Relaxed structures: InAuSb2

Films of InAuSb2 with (11-20) faces were cut to different thicknesses. Each has the bulk's composition, and bare surfaces. Indices refer to the conventional cell of the ordered crystal (R3m). On the cubic axes of the simpler crystal in which Au and In aren't told apart, (11-20) is of the type {110}. The in-plane lattice was held at the bulk's, and all atoms relaxed.

The (11-20) surface of InAuSb2 (R3m), 4.5 Å film, relaxed in PBE (VASP):
8
Lattice="7.8529 -0.0299 0 -2.5956 7.4214 0 0 0 15.2615" pbc="T T F"
Sb 6.065 1.446 5.992
Sb 1.279 4.499 6.715
Au 1.82 7.053 7.065
In -2.56 7.359 7.473
In -1.262 3.648 7.789
Au 3.118 3.342 8.197
Sb 2.577 0.788 8.547
Sb 4.768 5.156 9.269

The (11-20) surface of InAuSb2 (R3m), 6.8 Å film, relaxed in PBE (VASP):
12
Lattice="7.8529 -0.0299 0 -2.5956 7.4214 0 0 0 17.523" pbc="T T F"
Sb 6.79 1.05 5.996
Au 4.446 0.326 7.001
In 6.511 3.669 7.034
Sb 1.212 5.095 7.318
In 7.085 0.315 8.761
Au 3.295 2.378 8.761
Sb 4.486 4.732 8.761
Sb -0.325 7.3 8.761
Sb 1.212 5.095 10.205
Au 4.446 0.326 10.522
In 6.511 3.669 10.489
Sb 6.79 1.05 11.527

The (11-20) surface of InAuSb2 (R3m), 9.0 Å film, relaxed in PBE (VASP):
16
Lattice="7.8529 -0.0299 0 -2.5956 7.4214 0 0 0 19.7845" pbc="T T F"
Sb 6.786 0.797 5.884
Sb 1.042 5.103 6.767
Au 4.532 0.164 7.176
In 6.654 3.282 7.198
In 5.176 7.341 8.431
Au 2.352 3.644 8.525
Sb 2.645 0.951 8.913
Sb 4.92 4.528 9.055
Sb 6.218 0.817 10.73
Sb 1.347 4.661 10.872
Au 1.054 7.355 11.259
In 6.474 3.631 11.353
Au 3.234 3.875 12.608
In 5.356 6.993 12.586
Sb 2.339 1.393 13.018
Sb 5.488 4.508 13.901
